Crystal record: Ta2Ti3NbMo10 (Amm2)

This crystal was derived from TaNb2Mo5 (I4/mmm) by replacing 75% of the Nb by Ti in an ordered pattern.

Method
The geometry is from r2SCAN (our DFT code, 500 eV cutoff) under symmetry constraints. Values from the hybrid HSE06 (our DFT code) and PBEsol (our DFT code) follow a separate relaxation.

Computing times, on virtual CPUs of a shared AMD EPYC server
Method | k-points | One run
r2SCAN (our DFT code) | 5×5×5 | 2.2 min on 1 CPU
r2SCAN (GPAW) | 5×5×5 | not given
PBEsol (our DFT code) | 5×5×5 | 1.7 min on 1 CPU
r2SCAN+SOC (our DFT code) | 5×5×5 | 2 min on 4 CPUs
HSE06 (our DFT code) | 5×5×5 | 89 s on 8 CPUs
One run is the wall time to compute the 16-atom cell from scratch, at fixed geometry with those k-points, plus any analysis of its bands, orbitals and charges, which differs between methods.

HSE06 tends to make a metal's bands too wide and its moments too large, so a GGA is often nearer to measurement. The density of states is a broadened average over interpolated bands, and can be 20% or more from the value at the Fermi level itself.

Structure
The crystal is orthorhombic (Amm2). Its primitive cell in extended XYZ format, in Å:
16
Lattice="-4.4876 4.4876 0 -4.4895 -4.4895 0 2.2448 2.2448 6.3583" pbc="T T T"
Ti 0 0 3.16
Ti -4.489 -0.001 3.159
Ti -2.244 2.244 3.201
Nb -2.245 -2.245 3.193
Mo 0 0 6.335
Mo -4.489 -0.001 6.355
Mo -4.486 2.241 1.577
Mo -4.491 -2.243 1.577
Mo -2.241 4.488 4.782
Mo -2.246 0 4.782
Mo -6.731 -0.003 1.577
Mo -2.247 0.001 1.577
Mo -4.488 2.241 4.782
Mo 0 2.246 4.782
Ta 0 0 0.022
Ta -4.489 -0.001 0.004

Properties
Property | Method and value
Formation energy (eV/atom) | r2SCAN gives −0.114, HSE06 gives −0.090, PBEsol gives −0.124
Volume per atom (Å³) | r2SCAN gives 16.01, HSE06 gives 15.82, PBEsol gives 15.67
Bulk modulus (GPa) | PBEsol gives 228
Density of states within 0.4 eV of E_F (states/eV per atom) | r2SCAN gives 0.84, HSE06 gives 0.71, PBEsol gives 0.83

It has no band gap in r2SCAN. It has none in HSE06 either.

Stability
At 0 K, PBEsol finds no imaginary vibration at the zone centre. Its r2SCAN energy of mixing from TaNb2Mo5 and TaTi2Mo5 in the I4/mmm structure is −5 meV/atom.